Relaxed structures: CrSb

In CrSb, every Sb atom was replaced by P, As or Pb. Each began in the structure of CrSb, and the atoms and the lattice relaxed within its symmetry.

CrPb (P63/mmc), spin-polarized, not the ground state, relaxed in PBE (VASP):
{"group": "P6_3/mmc", "cell": {"a": 4.332, "c": 5.79}, "sites": [["Cr", "2a", 0, 0, 0], ["Pb", "2d", "1/3", "2/3", 0.75]]}

CrPb (P63/mmc), held on the lattice of CrSb, spin-polarized, relaxed in PBE (VASP):
{"group": "P6_3/mmc", "cell": {"a": 4.016, "c": 5.86}, "sites": [["Cr", "2a", 0, 0, 0], ["Pb", "2d", "1/3", "2/3", 0.75]]}
